Relaxed structures: Ga3PBi2

In Ga3PBi2, every P atom was replaced by N or As. Each began in the structure of Ga3PBi2, and the atoms and the lattice relaxed within its symmetry.

Ga3PBi2 (P4/mmm), unstable to distortion according to a learned potential, relaxed in r2SCAN (our DFT code):
{"group": "P4/mmm", "cell": {"a": 3.407, "c": 11.641}, "sites": [["Bi", "2h", 0.5, 0.5, 0.1803], ["Ga", "1a", 0, 0, 0], ["Ga", "2g", 0, 0, 0.3843], ["P", "1d", 0.5, 0.5, 0.5]]}

Ga3PBi2 (P4/mmm), unstable to distortion according to a learned potential, relaxed in PBEsol (our DFT code):
{"group": "P4/mmm", "cell": {"a": 3.366, "c": 11.465}, "sites": [["Bi", "2h", 0.5, 0.5, 0.1845], ["Ga", "1a", 0, 0, 0], ["Ga", "2g", 0, 0, 0.3812], ["P", "1d", 0.5, 0.5, 0.5]]}

Ga3PBi2 (P4/mmm), unstable to distortion according to a learned potential, relaxed in N12 (VASP):
{"group": "P4/mmm", "cell": {"a": 3.334, "c": 11.424}, "sites": [["Bi", "2h", 0.5, 0.5, 0.187], ["Ga", "1a", 0, 0, 0], ["Ga", "2g", 0, 0, 0.3831], ["P", "1d", 0.5, 0.5, 0.5]]}

Ga3PBi2 (P4/mmm), unstable to distortion according to a learned potential, relaxed in HSE06 (our DFT code):
{"group": "P4/mmm", "cell": {"a": 3.34, "c": 12.13}, "sites": [["Bi", "2h", 0.5, 0.5, 0.1866], ["Ga", "1a", 0, 0, 0], ["Ga", "2g", 0, 0, 0.3868], ["P", "1d", 0.5, 0.5, 0.5]]}

Ga3NBi2 (P4/mmm), unstable to distortion according to a learned potential, relaxed in PBEsol (our DFT code):
{"group": "P4/mmm", "cell": {"a": 3.06, "c": 12.869}, "sites": [["Bi", "2h", 0.5, 0.5, 0.2007], ["Ga", "1a", 0, 0, 0], ["Ga", "2g", 0, 0, 0.4043], ["N", "1d", 0.5, 0.5, 0.5]]}

Ga3NBi2 (P4/mmm), unstable to distortion according to a learned potential, relaxed in N12 (VASP):
{"group": "P4/mmm", "cell": {"a": 3.071, "c": 12.661}, "sites": [["Bi", "2h", 0.5, 0.5, 0.2008], ["Ga", "1a", 0, 0, 0], ["Ga", "2g", 0, 0, 0.4026], ["N", "1d", 0.5, 0.5, 0.5]]}

Ga3NBi2 (P4/mmm), unstable to distortion according to a learned potential, relaxed in HSE06 (our DFT code):
{"group": "P4/mmm", "cell": {"a": 3.094, "c": 12.868}, "sites": [["Bi", "2h", 0.5, 0.5, 0.2012], ["Ga", "1a", 0, 0, 0], ["Ga", "2g", 0, 0, 0.4047], ["N", "1d", 0.5, 0.5, 0.5]]}

Ga3AsBi2 (P4/mmm), unstable to distortion according to a learned potential, relaxed in PBEsol (our DFT code):
{"group": "P4/mmm", "cell": {"a": 3.431, "c": 11.413}, "sites": [["As", "1d", 0.5, 0.5, 0.5], ["Bi", "2h", 0.5, 0.5, 0.1806], ["Ga", "1a", 0, 0, 0], ["Ga", "2g", 0, 0, 0.3723]]}

Ga3AsBi2 (P4/mmm), unstable to distortion according to a learned potential, relaxed in N12 (VASP):
{"group": "P4/mmm", "cell": {"a": 3.414, "c": 11.361}, "sites": [["As", "1d", 0.5, 0.5, 0.5], ["Bi", "2h", 0.5, 0.5, 0.1822], ["Ga", "1a", 0, 0, 0], ["Ga", "2g", 0, 0, 0.3725]]}

Ga3AsBi2 (P4/mmm), unstable to distortion according to a learned potential, relaxed in HSE06 (our DFT code):
{"group": "P4/mmm", "cell": {"a": 3.414, "c": 11.989}, "sites": [["As", "1d", 0.5, 0.5, 0.5], ["Bi", "2h", 0.5, 0.5, 0.1837], ["Ga", "1a", 0, 0, 0], ["Ga", "2g", 0, 0, 0.377]]}

Ga3AsBi2 (P4/mmm), held on the lattice of Ga3PBi2, relaxed in r2SCAN (our DFT code):
{"group": "P4/mmm", "cell": {"a": 3.407, "c": 11.641}, "sites": [["As", "1d", 0.5, 0.5, 0.5], ["Bi", "2h", 0.5, 0.5, 0.179], ["Ga", "1a", 0, 0, 0], ["Ga", "2g", 0, 0, 0.3756]]}

Ga3AsBi2 (P4/mmm), held on the lattice of Ga3PBi2, relaxed in PBEsol (our DFT code):
{"group": "P4/mmm", "cell": {"a": 3.367, "c": 11.465}, "sites": [["As", "1d", 0.5, 0.5, 0.5], ["Bi", "2h", 0.5, 0.5, 0.1809], ["Ga", "1a", 0, 0, 0], ["Ga", "2g", 0, 0, 0.3716]]}

Ga3AsBi2 (P4/mmm), held on the lattice of Ga3PBi2, relaxed in N12 (VASP):
{"group": "P4/mmm", "cell": {"a": 3.334, "c": 11.429}, "sites": [["As", "1d", 0.5, 0.5, 0.5], ["Bi", "2h", 0.5, 0.5, 0.1828], ["Ga", "1a", 0, 0, 0], ["Ga", "2g", 0, 0, 0.3723]]}

Ga3AsBi2 (P4/mmm), held on the lattice of Ga3PBi2, relaxed in HSE06 (our DFT code):
{"group": "P4/mmm", "cell": {"a": 3.344, "c": 12.093}, "sites": [["As", "1d", 0.5, 0.5, 0.5], ["Bi", "2h", 0.5, 0.5, 0.1839], ["Ga", "1a", 0, 0, 0], ["Ga", "2g", 0, 0, 0.3766]]}
